Tetragonal Ti2CoAu from first principles

Ti2CoAu was derived from Hf2CoAu (P4/mmm) by replacing Hf by Ti.

VASP relaxed the cell in PBEsol, with PBE PAW potentials (Ti_sv, Co, Au), a 450 eV cutoff, Gaussian smearing of 0.1 eV. That geometry also served for v2-sregTM (VASP). A copy was also relaxed with the machine-learned potential MACE-MPA-0.

Computing times, on virtual CPUs of a shared AMD EPYC server
Method | k-points | One run
PBEsol (VASP) | 12×12×5 | not given
v2-sregTM (VASP) | 12×12×5 | not given
MACE-MPA-0 | n/a | under 1 s on 1 CPU
PBEsol+DMFT (w2dynamics) | 20×20×8 | 7.9 min on 8 CPUs
One run is the wall time to compute the 4-atom cell from scratch, at fixed geometry with those k-points, plus any analysis of its bands, orbitals and charges, which differs between methods. DMFT's k-points and times are for primitive cells, which can have fewer atoms, and one run covers its bands and all the iterations of its loop.

v2-sregTM is a simplified and regularised form of Tao and Mo's meta-GGA. The density of states is a broadened average over interpolated bands, and can be 20% or more from the value at the Fermi level itself. The spins were started parallel, and another order may lie lower.

Property | PBEsol | MACE-MPA-0 | v2-sregTM
Formation energy (eV/atom) | −0.389 | −0.349 | n/a
Spin moment per atom (μB) | 0.15 | n/a | 0.26
Volume per atom (Å³) | 14.39 | 15.11 | n/a
Bulk modulus (GPa) | n/a | 133 | n/a
Density of states at E_F (states/eV per atom) | 1.20 | n/a | 0.99

It has no band gap in PBEsol, and the states at the Fermi level are mainly Ti d and Co d. r2SCAN in our DFT code has no result, as it relaxes the crystal to another structure. The hybrid HSE06 in our DFT code has no result, as it relaxes the crystal to another structure. Dynamical mean-field theory (PBEsol+DMFT in w2dynamics; U = 7.3 eV and J = 0.88 eV on Co d; U = 3.7 eV and J = 0.57 eV on Ti d) describes the paramagnet at 600 K. Such results depend on U and J. The paramagnet is a Fermi liquid. It has a mass enhancement of 1.4 and no large unscreened d moment.

At 0 K, PBEsol in our DFT code finds no imaginary vibration at the zone centre, though MACE-MPA-0 finds it unstable, with imaginary vibration in a supercell of 64 atoms (down to 38i cm⁻¹).

data_Ti2CoAu
_symmetry_space_group_name_H-M 'P4/mmm'
_symmetry_Int_Tables_number 123
_cell_length_a 2.803
_cell_length_b 2.803
_cell_length_c 7.328
_cell_angle_alpha 90
_cell_angle_beta 90
_cell_angle_gamma 90
loop_
_atom_site_label
_atom_site_fract_x
_atom_site_fract_y
_atom_site_fract_z
Co1 0.5 0.5 0
Ti1 0 0 0.2165
Au1 0.5 0.5 0.5